Relaxed structures: CdO

One point defect at a time was put into CdO: O vacancy (site 1 of 2); O vacancy (site 2 of 2); H interstitial. The perfect cell has 32 atoms. Its lattice was held, and the atoms relaxed.

CdO (P63mc), relaxed in r2SCAN+D3(BJ):
{"group": "P6_3mc", "cell": {"a": 3.598, "c": 11.515}, "sites": [["Cd", "2a", 0, 0, 0.0005], ["Cd", "2b", "1/3", "2/3", 0.2503], ["O", "2a", 0, 0, 0.3093], ["O", "2b", "1/3", "2/3", 0.0599]]}

A neutral O vacancy (site 1 of 2) in CdO (P63mc), 32-atom cell, relaxed in r2SCAN:
{"group": "P3m1", "cell": {"a": 7.216, "c": 11.569}, "sites": [["Cd", "1a", 0, 0, 0.4994], ["Cd", "1a", 0, 0, 0.9728], ["Cd", "1b", "1/3", "2/3", 0.2526], ["Cd", "1c", "2/3", "1/3", 0.7511], ["Cd", "3d", 0.0011, 0.5005, 0.0001], ["Cd", "3d", 0.0016, 0.5008, 0.5036], ["Cd", "3d", 0.1555, 0.311, 0.7571], ["Cd", "3d", 0.3317, 0.1659, 0.2463], ["O", "1a", 0, 0, 0.31], ["O", "1b", "1/3", "2/3", 0.062], ["O", "1c", "2/3", "1/3", 0.5611], ["O", "3d", 0.0046, 0.5023, 0.8077], ["O", "3d", 0.1652, 0.3304, 0.567], ["O", "3d", 0.3235, 0.1617, 0.0545], ["O", "3d", 0.5011, 0.0021, 0.3108]]}

A neutral O vacancy (site 1 of 2) in CdO (P63mc), 32-atom cell, relaxed in PBEsol:
{"group": "P3m1", "cell": {"a": 7.183, "c": 11.541}, "sites": [["Cd", "1a", 0, 0, 0.4994], ["Cd", "1a", 0, 0, 0.9714], ["Cd", "1b", "1/3", "2/3", 0.2526], ["Cd", "1c", "2/3", "1/3", 0.7512], ["Cd", "3d", 0.0011, 0.5005, 0.9999], ["Cd", "3d", 0.0017, 0.5008, 0.5035], ["Cd", "3d", 0.1549, 0.3098, 0.7574], ["Cd", "3d", 0.3317, 0.1658, 0.2459], ["O", "1a", 0, 0, 0.3102], ["O", "1b", "1/3", "2/3", 0.0622], ["O", "1c", "2/3", "1/3", 0.5614], ["O", "3d", 0.0047, 0.5023, 0.8079], ["O", "3d", 0.1651, 0.3303, 0.5675], ["O", "3d", 0.3229, 0.1614, 0.0542], ["O", "3d", 0.5012, 0.0023, 0.3111]]}

A neutral O vacancy (site 1 of 2) in CdO (P63mc), 32-atom cell, relaxed in r2SCAN+D3(BJ):
{"group": "P3m1", "cell": {"a": 7.196, "c": 11.515}, "sites": [["Cd", "1a", 0, 0, 0.4992], ["Cd", "1a", 0, 0, 0.9711], ["Cd", "1b", "1/3", "2/3", 0.2531], ["Cd", "1c", "2/3", "1/3", 0.7516], ["Cd", "3d", 0.0012, 0.5006, 0.0001], ["Cd", "3d", 0.0018, 0.5009, 0.5041], ["Cd", "3d", 0.1544, 0.3088, 0.7578], ["Cd", "3d", 0.3318, 0.1659, 0.246], ["O", "1a", 0, 0, 0.3096], ["O", "1b", "1/3", "2/3", 0.0621], ["O", "1c", "2/3", "1/3", 0.5612], ["O", "3d", 0.0052, 0.5026, 0.8073], ["O", "3d", 0.165, 0.33, 0.5673], ["O", "3d", 0.3228, 0.1614, 0.0539], ["O", "3d", 0.5012, 0.0024, 0.3109]]}

A neutral O vacancy (site 2 of 2) in CdO (P63mc), 32-atom cell, relaxed in r2SCAN:
{"group": "P3m1", "cell": {"a": 7.216, "c": 11.569}, "sites": [["Cd", "1a", 0, 0, 0.7216], ["Cd", "1b", "1/3", "2/3", 0.0031], ["Cd", "1b", "1/3", "2/3", 0.4995], ["Cd", "1c", "2/3", "1/3", 0.2546], ["Cd", "3d", 0.0004, 0.5002, 0.7501], ["Cd", "3d", 0.1657, 0.3314, 0.2513], ["Cd", "3d", 0.312, 0.156, 0.508], ["Cd", "3d", 0.3319, 0.166, 0.9965], ["O", "1b", "1/3", "2/3", 0.3086], ["O", "1b", "1/3", "2/3", 0.8111], ["O", "1c", "2/3", "1/3", 0.0611], ["O", "3d", 0.1657, 0.3313, 0.0609], ["O", "3d", 0.3231, 0.1615, 0.8041], ["O", "3d", 0.3316, 0.1658, 0.3171], ["O", "3d", 0.5018, 0.0036, 0.5587]]}

A neutral O vacancy (site 2 of 2) in CdO (P63mc), 32-atom cell, relaxed in PBEsol:
{"group": "P3m1", "cell": {"a": 7.183, "c": 11.541}, "sites": [["Cd", "1a", 0, 0, 0.7204], ["Cd", "1b", "1/3", "2/3", 0.0032], ["Cd", "1b", "1/3", "2/3", 0.4994], ["Cd", "1c", "2/3", "1/3", 0.2546], ["Cd", "3d", 0.0006, 0.5003, 0.75], ["Cd", "3d", 0.1656, 0.3312, 0.2513], ["Cd", "3d", 0.3109, 0.1554, 0.5083], ["Cd", "3d", 0.332, 0.166, 0.996], ["O", "1b", "1/3", "2/3", 0.3088], ["O", "1b", "1/3", "2/3", 0.8115], ["O", "1c", "2/3", "1/3", 0.0614], ["O", "3d", 0.1656, 0.3311, 0.0611], ["O", "3d", 0.3225, 0.1613, 0.8038], ["O", "3d", 0.3315, 0.1658, 0.3176], ["O", "3d", 0.5018, 0.0037, 0.5589]]}

A neutral O vacancy (site 2 of 2) in CdO (P63mc), 32-atom cell, relaxed in r2SCAN+D3(BJ):
{"group": "P3m1", "cell": {"a": 7.196, "c": 11.515}, "sites": [["Cd", "1a", 0, 0, 0.7201], ["Cd", "1b", "1/3", "2/3", 0.0033], ["Cd", "1b", "1/3", "2/3", 0.4997], ["Cd", "1c", "2/3", "1/3", 0.2554], ["Cd", "3d", 0.0003, 0.5001, 0.7502], ["Cd", "3d", 0.1656, 0.3312, 0.2515], ["Cd", "3d", 0.3099, 0.155, 0.5087], ["Cd", "3d", 0.3321, 0.166, 0.9963], ["O", "1b", "1/3", "2/3", 0.3083], ["O", "1b", "1/3", "2/3", 0.811], ["O", "1c", "2/3", "1/3", 0.0613], ["O", "3d", 0.1656, 0.3312, 0.0607], ["O", "3d", 0.3223, 0.1611, 0.8036], ["O", "3d", 0.3314, 0.1657, 0.3175], ["O", "3d", 0.502, 0.0041, 0.5584]]}

A neutral H interstitial in CdO (P63mc), 32-atom cell, relaxed in r2SCAN:
33
Lattice="3.6081 -6.2493 0 -7.2161 0 0 0 0 -11.5691" pbc="T T T"
Cd -0.055 -6.226 -11.498
Cd -1.835 -3.012 -11.497
Cd 1.725 -3.012 -11.497
H -0.055 -0.849 -10.195
O -0.055 -0.327 -9.369
O -1.885 -3.257 -9.307
O 1.775 -3.257 -9.307
O -3.663 -0.09 -9.3
Cd -3.663 -4.341 -8.657
Cd -0.055 -4.253 -8.605
Cd -5.356 -1.217 -8.514
Cd -1.969 -1.217 -8.514
O -3.663 -4.282 -6.466
O -0.055 -4.207 -6.418
O -5.498 -1.081 -6.365
O -1.828 -1.081 -6.365
Cd -3.663 -0.045 -5.76
Cd -1.877 -3.193 -5.75
Cd 1.767 -3.193 -5.75
Cd -0.055 -0.056 -5.575
O -3.663 -0.028 -3.565
O -1.833 -3.042 -3.544
O 1.724 -3.042 -3.544
O 3.553 -6.166 -3.317
Cd -1.755 -5.117 -2.94
Cd 1.646 -5.117 -2.94
Cd -3.663 -2.082 -2.834
Cd -0.055 -2.057 -2.775
O -1.734 -5.056 -0.708
O 1.625 -5.056 -0.708
Cd -3.663 -5.922 -0.592
O -3.663 -2.049 -0.637
O -0.055 -1.85 -0.507

A neutral H interstitial in CdO (P63mc), 32-atom cell, relaxed in PBEsol:
33
Lattice="3.5916 -6.2208 0 -7.1831 0 0 0 0 -11.5405" pbc="T T T"
Cd -0.054 -6.2 -11.467
Cd -1.821 -2.988 -11.463
Cd 1.712 -2.988 -11.463
H -0.054 -0.8 -10.199
O -1.876 -3.263 -9.286
O 1.767 -3.263 -9.286
O -0.054 -0.339 -9.319
O -3.646 -0.108 -9.279
Cd -3.646 -4.347 -8.639
Cd -0.054 -4.251 -8.581
Cd -5.333 -1.234 -8.493
Cd -1.959 -1.234 -8.493
O -3.646 -4.265 -6.452
O -0.054 -4.194 -6.404
O -5.475 -1.083 -6.352
O -1.817 -1.083 -6.352
Cd -1.868 -3.185 -5.731
Cd 1.759 -3.185 -5.731
Cd -3.646 -0.054 -5.749
Cd -0.054 -0.058 -5.559
O -3.646 -0.034 -3.564
O -1.819 -3.017 -3.535
O 1.71 -3.017 -3.535
O 3.537 -6.13 -3.315
Cd -1.74 -5.087 -2.939
Cd 1.631 -5.087 -2.939
Cd -3.646 -2.076 -2.821
Cd -0.054 -2.037 -2.744
O -1.713 -5.021 -0.712
O 1.604 -5.021 -0.712
Cd -3.646 -5.855 -0.622
O -3.646 -2.041 -0.634
O -0.054 -1.806 -0.472

A neutral H interstitial in CdO (P63mc), 32-atom cell, relaxed in r2SCAN+D3(BJ):
33
Lattice="3.5978 -6.2317 0 -7.1957 0 0 0 0 -11.5155" pbc="T T T"
Cd -0.055 -6.21 -11.441
Cd -1.825 -2.995 -11.442
Cd 1.716 -2.995 -11.442
H -0.055 -0.904 -10.183
O -0.055 -0.344 -9.379
O -1.883 -3.256 -9.261
O 1.774 -3.256 -9.261
O -3.652 -0.095 -9.251
Cd -3.652 -4.347 -8.621
Cd -0.055 -4.244 -8.564
Cd -5.35 -1.214 -8.482
Cd -1.954 -1.214 -8.482
O -3.652 -4.276 -6.436
O -0.055 -4.197 -6.382
O -5.487 -1.079 -6.337
O -1.818 -1.079 -6.337
Cd -1.873 -3.185 -5.725
Cd 1.764 -3.185 -5.725
Cd -3.652 -0.05 -5.742
Cd -0.055 -0.058 -5.539
O -3.652 -0.03 -3.552
O -1.821 -3.026 -3.523
O 1.712 -3.026 -3.523
O 3.543 -6.138 -3.293
Cd -1.747 -5.099 -2.927
Cd 1.638 -5.099 -2.927
Cd -3.652 -2.078 -2.825
Cd -0.055 -2.038 -2.743
O -1.72 -5.033 -0.704
O 1.611 -5.033 -0.704
Cd -3.652 -5.869 -0.554
O -3.652 -2.044 -0.634
O -0.055 -1.819 -0.482
